Computed properties of AlRuO3 (R3c)

AlRuO3 was built from BiFeO3 (C2/m) by relaxing it anew from a structure of space group R3c, then replacing Fe by Ru, then replacing Bi by Al.

Our DFT code relaxed the cell in PBEsol, with our DFT code's soft PAW datasets, plane waves to 420 eV, Gaussian smearing of 0.1 eV. That geometry also served for LAK (VASP). A copy was also relaxed with the machine-learned potential SevenNet-0.

Computing times, on virtual CPUs of a shared Intel Xeon (Granite Rapids) server
Method | k-points | One run
PBEsol (our DFT code) | 7×7×7 | 1.9 min on 1 CPU
LAK (VASP) | 7×7×7 | not given
HSEsol (our DFT code) | 4×4×4 | 2.6 min on 2 CPUs
SevenNet-0 | n/a | under 1 s on 1 CPU
One run is the wall time to compute the 10-atom cell from scratch, at fixed geometry with those k-points, plus any analysis of its bands, orbitals and charges, which differs between methods.

The cell's proportions changed by 26% as it relaxed. The density of states is a broadened average over interpolated bands, and can be 20% or more from the value at the Fermi level itself. PBEsol often misses the gap of magnetic compounds like this one. The spins were started parallel, and another order may lie lower.

Trigonal, R3c (No. 161, hexagonal axes), with a = 4.956 Å, c = 13.528 Å
O 18b (0.0125, 0.3728, 0.2823)
Ru 6a (0, 0, 0.2138)
Al 6a (0, 0, 0.0163)

At 0 K, SevenNet-0 finds no imaginary vibration in a supercell of 80 atoms.

Property | PBEsol | SevenNet-0 | LAK
Formation energy (eV/atom) | −1.825 | −1.813 | n/a
Spin moment per atom (μB) | 0.20 | n/a | 0.20
Volume per atom (Å³) | 9.59 | 9.86 | n/a
Bulk modulus (GPa) | n/a | 198 | n/a
Density of states at E_F (states/eV per atom) | 0.51 | n/a | 0.09

It has no band gap in PBEsol, and the states at the Fermi level are mainly Ru d.